Computed properties of Sc3Zr (Pmm2)

The starting structure is a calculated one from the Alexandria database (agm003190884).

Method
The geometry is from r2SCAN (our DFT code, 500 eV cutoff) under symmetry constraints. Values from PBEsol (our DFT code) follow a separate relaxation.

Computing times, on virtual CPUs of a shared AMD EPYC server
Method | k-points | One run
r2SCAN (our DFT code) | 11×7×7 | 47 s on 1 CPU
PBEsol (our DFT code) | 11×7×7 | 32 s on 1 CPU
TPSS (Quantum ESPRESSO) | 11×7×7 | not given
HSE06 (our DFT code) | 9×6×6 | 1.8 min on 2 CPUs
HISS+SOC (our DFT code) | 9×6×6 | 4.2 min on 8 CPUs
One run is the wall time to compute the 4-atom cell from scratch, at fixed geometry with those k-points, plus any analysis of its bands, orbitals and charges, which differs between methods.

The plasma energy is the unscreened one, from the bands' slopes on the Fermi surface, which was sampled on a fine grid of its own, and not on the k-mesh. It is not the plasmon's energy, which is shifted by transitions between bands. Among metals that have been measured, Drude fits to optical data mostly come within 10% of such values for simple and noble metals. They are up to about 40% lower for transition metals and their compounds, and lower still for strongly correlated ones. The mean over directions is a root mean square. The resistivity is only the part that phonons cause in a perfect, ordered crystal, by the Boltzmann equation with harmonic phonons and no thermal expansion. In tests, half of 74 compounds measured 1.1 to 2 times r2SCAN's value, or 1.2 to 2.1 times PBEsol's, in part from their defects. A quarter measured more, carbides often several times as much, and a few about a third less than was computed. With a mean free path under about 3 nm a real metal's resistivity begins to saturate. That is left out, and may be why PBEsol puts titanium's and vanadium's about 25% high. Vanadium's is 60% high in r2SCAN, which makes its coupling too strong. The mean over directions is the inverse of the mean conductivity, and is near a polycrystal's value.

Structure
The crystal is orthorhombic (Pmm2). Its primitive cell in JSON:
{"lattice_angstrom": [[3.2907, 0.0, 0.0], [0.0, 5.1367, 0.0], [0.0, 0.0, 5.7456]], "species": ["Sc", "Sc", "Sc", "Zr"], "fractional": [[0.0, 0.0, 0.9997], [0.0, 0.5, 0.3325], [0.5, 0.0, 0.5108], [0.5, 0.5, 0.8379]]}

Properties
Property | Method and value
Formation energy (eV/atom) | r2SCAN gives −0.002, PBEsol gives −0.002
Volume per atom (Å³) | r2SCAN gives 24.28, PBEsol gives 23.12
Resistivity from phonons at 300 K (mean over directions), in μΩ cm | r2SCAN gives 85.3, PBEsol gives 72.7
Drude plasma energy (mean over directions), in eV | r2SCAN gives 3.01, PBEsol gives 3.13

It has no band gap in r2SCAN, and the states at the Fermi level are mainly Sc d and Zr d. It has none in HSE06 or HISS+SOC either.

Stability
At 0 K, r2SCAN finds no imaginary vibration in a supercell of 64 atoms.